Os4As6BiP (Cm)

This crystal was modelled from Ru2As3P (Pm) by replacing 50% of the P by Bi in an ordered pattern, then replacing Ru by Os.

r2SCAN: meta-GGA DFT (our DFT code), gave the structure
HSE06: hybrid DFT (VASP), at the r2SCAN geometry
PBEsol: plane-wave DFT (our DFT code), relaxed for itself
PBEsol+SOC: plane-wave DFT (VASP), at the r2SCAN geometry

Computing times, on virtual CPUs of a shared AMD EPYC server
Method | k-points | One run
r2SCAN (our DFT code) | 5×5×5 | 2.4 min on 1 CPU
r2SCAN (VASP) | 5×5×5 | not given
PBEsol (our DFT code) | 5×5×5 | 88 s on 1 CPU
PBEsol+SOC (VASP) | 5×5×5 | not given
mBJ (VASP) | 5×5×5 | not given
OFR2 (VASP) | 5×5×5 | not given
HSE06 (VASP) | 3×3×3 | not given
HSEsol (VASP) | 3×3×3 | not given
One run is the wall time to compute the 12-atom cell from scratch, at fixed geometry with those k-points, plus any analysis of its bands, orbitals and charges, which differs between methods.

The formation energy's elemental references include orthorhombic P.

Monoclinic, Cm (No. 8), with a = 10.968 Å, b = 6.128 Å, c = 8.291 Å, β = 130.8°
Bi 2a (0.0196, 0, 0.872)
P 2a (0.5358, 0, 0.870)
As 4b (0.3564, 0.252, 0.371), 4b (0.1618, 0.251, 0.638), 2a (0.4848, 0, 0.120), 2a (0.9963, 0, 0.167)
Os 4b (0.2649, 0.261, 0.007), 2a (0.7432, 0, 0.483), 2a (0.2690, 0, 0.517)

At 0 K, r2SCAN finds no imaginary vibration at the zone centre.

Property | Method and value
Band gap (eV) | r2SCAN gives 0.55, HSE06 gives 1.01, PBEsol gives 0.40, PBEsol+SOC gives 0.23
Formation energy (eV/atom) | r2SCAN gives −0.178, PBEsol gives −0.141
Volume per atom (Å³) | r2SCAN gives 17.59, PBEsol gives 17.29
Bulk modulus (GPa) | PBEsol gives 173
Harmonic-mean electron mass (m_e) | r2SCAN gives 0.484, PBEsol gives 0.396
Harmonic-mean hole mass (m_e) | r2SCAN gives 1.11, PBEsol gives 1.13
Shear modulus (GPa) | PBEsol gives 117
Debye temperature from elasticity (K) | PBEsol gives 405
Highest TO phonon at Γ (cm⁻¹) | r2SCAN gives 366, PBEsol gives 373

In r2SCAN the gap is indirect.